Relaxed structures: Ge2STe

Biaxial strain was applied to Ge2STe in the (0001) plane. Positive strain is tensile. The atoms and the rest of the lattice relaxed, so that the only stress is the imposed one.

Ge2STe (R3m), relaxed in rev-vdW-DF2 (Quantum ESPRESSO):
{"group": "R3m", "cell": {"a": 4.003, "c": 20.549}, "sites": [["Ge", "3a", 0, 0, 0.511], ["Ge", "3a", 0, 0, 0.9948], ["S", "3a", 0, 0, 0.235], ["Te", "3a", 0, 0, 0.7382]]}

Ge2STe (R3m), -0.5% biaxial strain in the (0001) plane, relaxed in rev-vdW-DF2 (Quantum ESPRESSO):
{"group": "R3m", "cell": {"a": 3.984, "c": 20.658}, "sites": [["Ge", "3a", 0, 0, 0.0051], ["Ge", "3a", 0, 0, 0.489], ["S", "3a", 0, 0, 0.7651], ["Te", "3a", 0, 0, 0.2618]]}

Ge2STe (R3m), +0.5% biaxial strain in the (0001) plane, relaxed in rev-vdW-DF2 (Quantum ESPRESSO):
{"group": "R3m", "cell": {"a": 4.024, "c": 20.419}, "sites": [["Ge", "3a", 0, 0, 0.0054], ["Ge", "3a", 0, 0, 0.489], ["S", "3a", 0, 0, 0.7648], ["Te", "3a", 0, 0, 0.2617]]}

Ge2STe (R3m), +1% biaxial strain in the (0001) plane, relaxed in rev-vdW-DF2 (Quantum ESPRESSO):
{"group": "R3m", "cell": {"a": 4.044, "c": 20.307}, "sites": [["Ge", "3a", 0, 0, 0.0056], ["Ge", "3a", 0, 0, 0.489], ["S", "3a", 0, 0, 0.7648], ["Te", "3a", 0, 0, 0.2617]]}

Ge2STe (R3m), +1% biaxial strain in the (0001) plane, other dimensions held, relaxed in rev-vdW-DF2 (Quantum ESPRESSO):
{"group": "R3m", "cell": {"a": 4.044, "c": 20.537}, "sites": [["Ge", "3a", 0, 0, 0.0049], ["Ge", "3a", 0, 0, 0.4887], ["S", "3a", 0, 0, 0.7653], ["Te", "3a", 0, 0, 0.2621]]}
